Crystal record: Sr2GdMn3O8 (P4/mmm)

The starting structure is that of Ba2YMn3O8 (P4/mmm), with Y replaced by Gd, and Ba replaced by Sr.

VASP relaxed the atoms and the lattice in PBE+U, with PBE PAW potentials (O, Mn_pv, Sr_sv, Gd), a 520 eV cutoff, Gaussian smearing of 0.05 eV, U = 3.9 eV on Mn d, U = 6 eV on Gd f and 6×6×2 k-points along the computed cell's own vectors. The spins are collinear and spin–orbit coupling is left out, so no moment has an orbital part. An atom's moment is the part within a sphere round it, so the atoms' moments needn't add up to the cell's. In a test, such moments on V to Ni lay typically 0.2 to 0.4 μB from measured ordered moments. In a test, a search of spin orders like the one below ended with antiparallel spins for three in four known antiferromagnets, and with parallel ones for seven in eight ferromagnets.

Computing times, on virtual CPUs of a shared server
Method | k-points | Work | Runs | Total CPU time
PBE+U (VASP) | 6×6×2 | 1 cell of 14 atoms, relaxed | 6 | 8 h
A total includes any relaxation, mostly from another method's geometry, and further runs for band edges, spin states, other properties or references, whose cells and meshes can differ.

The PBE+U formation energy is against the pure elements, each relaxed by the same method but with no U on Mn. It includes the fitted corrections of Wang et al. (2021) that the Materials Project uses: −0.687 eV for each O and −1.668 eV for each Mn. In a test on known compounds, such values lay typically 0.05 eV per atom from measured enthalpies, and over 0.18 in one case of ten. It doesn't show whether the crystal is stable against other compounds.

The crystal is tetragonal, P4/mmm (No. 123), with a = 3.914 Å, c = 11.810 Å. These and the sites are of the conventional cell, and the computed one has 14 atoms.

Element | Site | Position | Spin moment in PBE+U (μB)
O | 2f | 0, 1/2, 0 | −0.05
O | 2h | 1/2, 1/2, 0.1682 | 0.02
O | 4i | 0, 1/2, 0.3771 | −0.05
Mn | 1c | 1/2, 1/2, 0 | 3.55
Mn | 2h | 1/2, 1/2, 0.3380 | 4.10
Sr | 2g | 0, 0, 0.1528 | 0.00
Gd | 1b | 0, 0, 1/2 | 6.85

Net spin moment of the 14-atom cell: PBE+U gives 19.00 μB
Formation energy: PBE+U gives −2.706 eV/atom
Volume: PBE+U gives 12.92 Å³ per atom

In PBE+U the state given has parallel spins, and no gap or one of under 0.1 eV. Its spins started with sizes of 5 μB on Mn and 7 μB on Gd. The crystal was first relaxed from a start with parallel spins, and two other patterns of signs were then tried at that geometry. The first state is the one given. The nearest other had antiparallel spins that don't cancel, with a net moment of 1.70 μB for this cell, and lay 42 meV per atom of Gd or Mn above it. An order that wasn't tried may lie lower. The relaxation kept the symmetry of the atoms and their starting spins. Any distortions of under 0.02 Å were then averaged out.